Relaxed structures: Hf

One point defect at a time was put into pure Hf: Hf vacancy; Hf interstitial; C interstitial. The perfect cell has 27 atoms. Its lattice was held, and the atoms relaxed.

A neutral Hf vacancy in Hf (Fm-3m), 27-atom cell, relaxed in PBE (Quantum ESPRESSO):
{"group": "Fm-3m", "cell": {"a": 13.461}, "sites": [["Hf", "24e", 0, 0, 0.3338], ["Hf", "32f", 0.1663, 0.1663, 0.3337], ["Hf", "48h", 0, 0.1695, 0.1695]]}

A neutral Hf interstitial in Hf (Fm-3m), 27-atom cell, relaxed in PBE (Quantum ESPRESSO):
{"group": "I4/mmm", "cell": {"a": 9.518, "c": 13.461}, "sites": [["Hf", "4e", 0, 0, 0.0968], ["Hf", "4e", 0, 0, 0.3278], ["Hf", "8h", 0.1589, 0.1589, 0.5], ["Hf", "8i", 0, 0.3224, 0], ["Hf", "16m", 0.1816, 0.1816, 0.1749], ["Hf", "16n", 0, 0.3384, 0.3441]]}

A neutral C interstitial in Hf (Fm-3m), 27-atom cell, relaxed in PBE (Quantum ESPRESSO):
{"group": "Fm-3m", "cell": {"a": 13.461}, "sites": [["C", "4b", 0, 0, 0.5], ["Hf", "4a", 0, 0, 0], ["Hf", "24e", 0, 0, 0.3319], ["Hf", "32f", 0.1688, 0.1688, 0.3312], ["Hf", "48h", 0, 0.1666, 0.1666]]}
